Relaxed structures: FeCo3Au3

A uniaxial stress strained FeCo3Au3 along [100]. Positive strain is tensile. Indices refer to the conventional cell of the ordered crystal (Cm). The atoms and the rest of the lattice relaxed, so that the only stress is the imposed one.

FeCo3Au3 (Cm), spin-polarized, relaxed in r2SCAN:
{"group": "Cm", "cell": {"a": 11.017, "b": 2.847, "c": 6.706, "beta": 109.18}, "sites": [["Au", "2a", 0.0126, 0, 0.9973], ["Au", "2a", 0.1413, 0, 0.4301], ["Au", "2a", 0.2742, 0, 0.8612], ["Co", "2a", 0.051, 0.5, 0.687], ["Co", "2a", 0.2352, 0.5, 0.1725], ["Co", "2a", 0.417, 0, 0.2933], ["Fe", "2a", 0.3687, 0.5, 0.5586]]}

FeCo3Au3 (Cm), -3% uniaxial strain along [100], spin-polarized, relaxed in PBEsol:
{"group": "Cm", "cell": {"a": 10.843, "b": 2.793, "c": 6.583, "beta": 108.45}, "sites": [["Au", "2a", 0.0121, 0, 0.9966], ["Au", "2a", 0.1422, 0, 0.4296], ["Au", "2a", 0.274, 0, 0.8623], ["Co", "2a", 0.051, 0.5, 0.6855], ["Co", "2a", 0.2338, 0.5, 0.173], ["Co", "2a", 0.4194, 0, 0.2953], ["Fe", "2a", 0.3675, 0.5, 0.5576]]}

FeCo3Au3 (Cm), -3% uniaxial strain along [100], spin-polarized, relaxed in r2SCAN:
{"group": "Cm", "cell": {"a": 10.69, "b": 2.89, "c": 6.703, "beta": 107.36}, "sites": [["Au", "2a", 0.2264, 0.5, 0.1417], ["Au", "2a", 0.3586, 0.5, 0.569], ["Au", "2a", 0.4868, 0.5, 0.9995], ["Co", "2a", 0.0829, 0.5, 0.7078], ["Co", "2a", 0.2647, 0, 0.8291], ["Co", "2a", 0.4495, 0, 0.3105], ["Fe", "2a", 0.131, 0, 0.4425]]}

FeCo3Au3 (Cm), -1.5% uniaxial strain along [100], spin-polarized, relaxed in PBEsol:
{"group": "Cm", "cell": {"a": 11.011, "b": 2.765, "c": 6.59, "beta": 109.29}, "sites": [["Au", "2a", 0.0117, 0, 0.9953], ["Au", "2a", 0.1422, 0, 0.4294], ["Au", "2a", 0.2744, 0, 0.8635], ["Co", "2a", 0.0515, 0.5, 0.6849], ["Co", "2a", 0.2335, 0.5, 0.1734], ["Co", "2a", 0.4195, 0, 0.2961], ["Fe", "2a", 0.3672, 0.5, 0.5573]]}

FeCo3Au3 (Cm), -1.5% uniaxial strain along [100], spin-polarized, relaxed in r2SCAN:
{"group": "Cm", "cell": {"a": 10.855, "b": 2.868, "c": 6.702, "beta": 108.33}, "sites": [["Au", "2a", 0.0129, 0, 0.9987], ["Au", "2a", 0.1414, 0, 0.4305], ["Au", "2a", 0.2739, 0, 0.8599], ["Co", "2a", 0.0507, 0.5, 0.688], ["Co", "2a", 0.2353, 0.5, 0.1719], ["Co", "2a", 0.417, 0, 0.2928], ["Fe", "2a", 0.3688, 0.5, 0.5582]]}

FeCo3Au3 (Cm), +1.5% uniaxial strain along [100], spin-polarized, relaxed in PBEsol:
{"group": "Cm", "cell": {"a": 11.346, "b": 2.72, "c": 6.602, "beta": 110.8}, "sites": [["Au", "2a", 0.011, 0, 0.9932], ["Au", "2a", 0.1421, 0, 0.4292], ["Au", "2a", 0.2756, 0, 0.8656], ["Co", "2a", 0.0527, 0.5, 0.6847], ["Co", "2a", 0.2327, 0.5, 0.1734], ["Co", "2a", 0.4193, 0, 0.2976], ["Fe", "2a", 0.3666, 0.5, 0.5564]]}

FeCo3Au3 (Cm), +1.5% uniaxial strain along [100], spin-polarized, relaxed in r2SCAN:
{"group": "Cm", "cell": {"a": 11.185, "b": 2.826, "c": 6.712, "beta": 110.04}, "sites": [["Au", "2a", 0.0124, 0, 0.9958], ["Au", "2a", 0.1414, 0, 0.4297], ["Au", "2a", 0.2746, 0, 0.8626], ["Co", "2a", 0.051, 0.5, 0.6856], ["Co", "2a", 0.2353, 0.5, 0.1733], ["Co", "2a", 0.417, 0, 0.2941], ["Fe", "2a", 0.3684, 0.5, 0.559]]}

FeCo3Au3 (Cm), +3% uniaxial strain along [100], spin-polarized, relaxed in PBEsol:
{"group": "Cm", "cell": {"a": 11.514, "b": 2.702, "c": 6.607, "beta": 111.53}, "sites": [["Au", "2a", 0.0106, 0, 0.9921], ["Au", "2a", 0.142, 0, 0.4291], ["Au", "2a", 0.2763, 0, 0.8666], ["Co", "2a", 0.0534, 0.5, 0.6846], ["Co", "2a", 0.2322, 0.5, 0.1731], ["Co", "2a", 0.4191, 0, 0.2984], ["Fe", "2a", 0.3664, 0.5, 0.5561]]}

FeCo3Au3 (Cm), +3% uniaxial strain along [100], spin-polarized, relaxed in r2SCAN:
{"group": "Cm", "cell": {"a": 11.351, "b": 2.806, "c": 6.718, "beta": 110.83}, "sites": [["Au", "2a", 0.0122, 0, 0.9943], ["Au", "2a", 0.1414, 0, 0.4293], ["Au", "2a", 0.2749, 0, 0.864], ["Co", "2a", 0.0509, 0.5, 0.6841], ["Co", "2a", 0.2354, 0.5, 0.1741], ["Co", "2a", 0.4171, 0, 0.2949], ["Fe", "2a", 0.368, 0.5, 0.5592]]}

FeCo3Au3 (Cm), +3% uniaxial strain along [100], other dimensions held, spin-polarized, relaxed in PBEsol:
{"group": "Cm", "cell": {"a": 11.514, "b": 2.742, "c": 6.619, "beta": 110.6}, "sites": [["Au", "2a", 0.0112, 0, 0.9932], ["Au", "2a", 0.142, 0, 0.4292], ["Au", "2a", 0.2756, 0, 0.8656], ["Co", "2a", 0.0514, 0.5, 0.6827], ["Co", "2a", 0.2339, 0.5, 0.1752], ["Co", "2a", 0.4192, 0, 0.2978], ["Fe", "2a", 0.3667, 0.5, 0.5564]]}

FeCo3Au3 (Cm), +3% uniaxial strain along [100], other dimensions held, spin-polarized, relaxed in r2SCAN:
{"group": "Cm", "cell": {"a": 11.35, "b": 2.847, "c": 6.727, "beta": 109.74}, "sites": [["Au", "2a", 0.0127, 0, 0.9958], ["Au", "2a", 0.1414, 0, 0.4294], ["Au", "2a", 0.2745, 0, 0.8624], ["Co", "2a", 0.0493, 0.5, 0.6831], ["Co", "2a", 0.237, 0.5, 0.1754], ["Co", "2a", 0.417, 0, 0.2947], ["Fe", "2a", 0.3681, 0.5, 0.5592]]}
